Computed properties of TiRuNi2 (P4/mmm)

The starting structure is a calculated one from the Alexandria database (agm002322449).

Method
We optimised the atoms and lattice with plane-wave r2SCAN in our DFT code, keeping the symmetry. For comparison we relaxed it with the hybrid HSE06 (our DFT code).

Computing times, on virtual CPUs of a shared AMD EPYC server
Method | k-points | One run
r2SCAN (our DFT code) | 11×11×11 | 34 s on 1 CPU
LAK (VASP) | 11×11×11 | not given
OFR2 (VASP) | 11×11×11 | not given
HSE06 (our DFT code) | 9×9×9 | 37 s on 4 CPUs
One run is the wall time to compute the 4-atom cell from scratch, at fixed geometry with those k-points, plus any analysis of its bands, orbitals and charges, which differs between methods.

The properties listed below are for a state with no moment on Ni. The plasma energy is the unscreened one, from the bands' slopes on the Fermi surface, which was sampled on a fine grid of its own, and not on the k-mesh. It is not the plasmon's energy, which is shifted by transitions between bands. Among metals that have been measured, Drude fits to optical data mostly come within 10% of such values for simple and noble metals. They are up to about 40% lower for transition metals and their compounds, and lower still for strongly correlated ones. The mean over directions is a root mean square. The resistivity is only the part that phonons cause in a perfect, ordered crystal, by the Boltzmann equation with harmonic phonons and no thermal expansion. In tests, half of 74 compounds measured 1.1 to 2 times r2SCAN's value, or 1.2 to 2.1 times PBEsol's, in part from their defects. A quarter measured more, carbides often several times as much, and a few about a third less than was computed. The mean over directions is the inverse of the mean conductivity, and is near a polycrystal's value. HSE06 tends to make a metal's bands too wide and its moments too large, so a GGA is often nearer to measurement.

Structure
data_TiRuNi2
_symmetry_space_group_name_H-M 'P4/mmm'
_symmetry_Int_Tables_number 123
_cell_length_a 3.616
_cell_length_b 3.616
_cell_length_c 3.76
_cell_angle_alpha 90
_cell_angle_beta 90
_cell_angle_gamma 90
loop_
_atom_site_label
_atom_site_fract_x
_atom_site_fract_y
_atom_site_fract_z
Ti1 0 0 0
Ni1 0 0.5 0.5
Ru1 0.5 0.5 0

Properties
Property | Method and value
Formation energy (eV/atom) | r2SCAN gives −0.370, HSE06 gives −0.337
Volume per atom (Å³) | r2SCAN gives 12.29, HSE06 gives 12.19
Resistivity from phonons at 300 K (mean over directions), in μΩ cm | r2SCAN gives 26.0
Drude plasma energy (mean over directions), in eV | r2SCAN gives 4.54

It has no band gap in r2SCAN, and the states at the Fermi level are mainly Ni d and Ru d. It has none in HSE06 either.

Stability
At 0 K, r2SCAN finds no imaginary vibration in a supercell of 256 atoms.